Relaxed structures: MgCdS2

The Mg and Cd atoms of MgCdS2 were arranged in different patterns on the sites that they share. All patterns used one cell of 16 atoms with 8 of these sites, and the atoms and the lattice relaxed.

MgCdS2 (Pmn21), relaxed in HSE06 (VASP):
{"group": "Pmn2_1", "cell": {"a": 4.099, "b": 7.085, "c": 6.623}, "sites": [["Cd", "2a", 0, 0.5889, 0.5013], ["Mg", "2a", 0, 0.92, 0.9998], ["S", "2a", 0, 0.5929, 0.1161], ["S", "2a", 0, 0.9289, 0.628]]}

MgCdS2 (Pmn21), relaxed in PBEsol (VASP):
{"group": "Pmn2_1", "cell": {"a": 4.08, "b": 7.03, "c": 6.59}, "sites": [["Cd", "2a", 0, 0.5887, 0.5012], ["Mg", "2a", 0, 0.9195, 0.9995], ["S", "2a", 0, 0.5905, 0.1174], ["S", "2a", 0, 0.928, 0.6271]]}

MgCdS2 (Pmn21), relaxed in r2SCAN (VASP):
{"group": "Pmn2_1", "cell": {"a": 4.093, "b": 7.082, "c": 6.615}, "sites": [["Cd", "2a", 0, 0.4107, 0.0016], ["Mg", "2a", 0, 0.0798, 0.4996], ["S", "2a", 0, 0.0707, 0.1282], ["S", "2a", 0, 0.4067, 0.6159]]}
